Computed properties of CoCuInBi (Pmn21)

The starting structure is that of NiSi (Pnma), with Ni replaced by equal parts of Co and Cu and Si replaced by equal parts of In and Bi in one ordered arrangement.

The geometry is from r2SCAN (500 eV cutoff) under symmetry constraints. Values from the hybrid HSE06, PBEsol and the machine-learned potential PET-OMat-S follow a separate relaxation.

Computing times, on virtual CPUs of a shared AMD EPYC server
Method | k-points | One run
r2SCAN | 10×6×8 | 3.7 min on 1 CPU
PBEsol | 10×6×8 | 2.4 min on 1 CPU
r2SCAN+rVV10 | 10×6×8 | 1.9 min on 1 CPU
HSE06 | 8×5×7 | 77 s on 8 CPUs
PET-OMat-S | n/a | under 1 s on 1 CPU
PBEsol+DMFT (w2dynamics) | 8×6×6 | not given
One run is the wall time to compute the 8-atom cell from scratch, at fixed geometry with those k-points, plus any analysis of its bands, orbitals and charges, which differs between methods. DMFT's k-points and times are for primitive cells, which can have fewer atoms, and one run covers its bands and all the iterations of its loop.

The properties listed below are for a state with no moment on Co. HSE06 tends to make a metal's bands too wide and its moments too large, so a GGA is often nearer to measurement. The density of states is a broadened average over interpolated bands, and can be 20% or more from the value at the Fermi level itself.

Orthorhombic, Pmn21 (No. 31), with a = 4.004 Å, b = 6.673 Å, c = 5.306 Å
Co 2a (0, 0.773, 0.864)
Cu 2a (0, 0.317, 0.626)
In 2a (0, 0.424, 0.133)
Bi 2a (0, 0.924, 0.377)

At 0 K, PBEsol finds no imaginary vibration at the zone centre. In r2SCAN it is unstable against its elements.

Property | Method and value
Formation energy (eV/atom) | r2SCAN gives 0.251, HSE06 gives 0.296, PBEsol gives 0.135, PET-OMat-S gives 0.175
Volume per atom (Å³) | r2SCAN gives 17.72, HSE06 gives 17.61, PBEsol gives 17.38, PET-OMat-S gives 18.33
Bulk modulus (GPa) | r2SCAN gives 100, PBEsol gives 104, PET-OMat-S gives 80
Density of states within 0.4 eV of E_F (states/eV per atom) | r2SCAN gives 0.61, HSE06 gives 0.38, PBEsol gives 0.67
Shear modulus (GPa) | r2SCAN gives 40, PBEsol gives 41, PET-OMat-S gives 27
Debye temperature from elasticity (K) | r2SCAN gives 250, PBEsol gives 252, PET-OMat-S gives 207

It has no band gap in r2SCAN, and the states at the Fermi level are mainly Co d. It has none in HSE06 either. Dynamical mean-field theory (PBEsol+DMFT in w2dynamics; U = 7.3 eV and J = 0.88 eV on Co d) describes the paramagnet at 600 K. Such results depend on U and J. The paramagnet is a Fermi liquid. It has a mass enhancement of 1.6 and no large unscreened d moment.